Relaxed structures: Ba2PbSnO6

One point defect at a time was put into Ba2PbSnO6: O vacancy (4-fold site); O vacancy (5-fold site); Ba vacancy. The perfect cell has 30 atoms. Its lattice was held, and the atoms relaxed.

A neutral O vacancy (4-fold site) in Ba2PbSnO6 (C2/m), 30-atom cell, relaxed in PBE (VASP):
29
Lattice="-3.5183 0 4.9692 6.9412 0 4.9338 -5.2297 9.0454 0.0177" pbc="T T T"
Sn -0.032 0.016 0.046
Ba -3.595 5.972 1.166
O -1.001 1.447 1.274
O -3.766 8.865 1.382
Pb -1.786 3.055 2.536
Pb -1.756 8.883 2.504
O -2.403 5.02 3.537
O -5.014 6.207 3.5
O 0.126 3.154 3.587
Ba -0.094 0.055 3.742
Ba 0.157 5.955 3.759
O 2.569 1.507 3.9
O 2.733 4.466 3.873
O -2.5 1.629 4.03
Sn 1.677 2.959 5.019
Sn -3.558 5.883 4.982
O -4.036 7.672 5.721
O -4.641 4.455 5.898
O 0.56 7.52 5.95
O 0.811 4.508 6.092
O 0.598 1.564 6.152
Ba 3.457 0.06 6.292
Ba -1.754 2.927 6.338
O -1.96 5.775 6.325
O 3.228 2.934 6.452
Pb -0.038 6.028 7.428
O 1.95 0.147 8.566
Ba 1.565 2.874 8.683
O -0.866 7.593 8.717

A neutral O vacancy (5-fold site) in Ba2PbSnO6 (C2/m), 30-atom cell, relaxed in PBE (VASP):
29
Lattice="-3.5183 0 4.9692 6.9412 0 4.9338 -5.2297 9.0454 0.0177" pbc="T T T"
Sn 0.138 0 0.155
O -1.159 1.417 0.924
Ba -3.421 6.027 1.272
O 1.616 0 1.519
Pb -1.77 2.98 2.464
O 0.152 2.946 3.466
O -5.078 6.1 3.484
Ba -0.037 5.911 3.718
Ba 0.101 0 3.846
O -2.686 1.408 3.789
O 2.748 1.623 3.923
O -2.5 4.507 3.893
O 2.729 4.538 3.875
O -2.481 7.422 3.941
Sn 1.731 3.051 4.961
Sn -3.498 5.995 4.979
O 0.553 7.628 5.876
O 0.716 1.618 6.013
O -4.569 4.541 6.034
O 0.661 4.504 6.016
O -4.514 7.427 6.031
Ba 3.432 0 6.189
Ba -1.709 3.019 6.223
O 3.244 3.105 6.434
O -1.986 5.94 6.451
Pb -0.059 6.065 7.416
Pb 0.137 0 7.555
Ba 1.674 3.134 8.67
O -0.975 7.638 8.741

A neutral Ba vacancy in Ba2PbSnO6 (C2/m), 30-atom cell, spin-polarized, relaxed in PBE (VASP):
29
Lattice="-3.5183 0 4.9692 6.9412 0 4.9338 -5.2297 9.0454 0.0177" pbc="T T T"
O -0.786 1.582 1.094
Ba -3.508 6.02 1.269
O 1.572 0 1.418
Pb -1.812 2.932 2.466
O 0.129 3.1 3.57
O -5.1 5.946 3.588
Ba 0.017 0 3.739
O 2.644 1.659 3.663
Ba -0.049 6.026 3.726
O -2.586 7.386 3.68
O -2.544 4.528 3.878
O 2.685 4.518 3.86
O -2.408 1.479 3.963
Sn 1.711 2.987 4.97
Sn -3.518 6.059 4.988
O 0.605 1.58 6.022
O -4.625 7.465 6.04
O 0.925 7.463 6.045
O 0.678 4.488 6.071
O -4.552 4.558 6.089
Ba -1.797 3.025 6.22
O 3.22 3.176 6.38
O -2.01 5.869 6.398
Pb -0.101 6.113 7.417
Pb 0.024 0 7.459
O 1.879 0 8.539
Ba 1.662 3.02 8.677
O -0.697 7.567 8.914
Sn 3.427 0 9.882
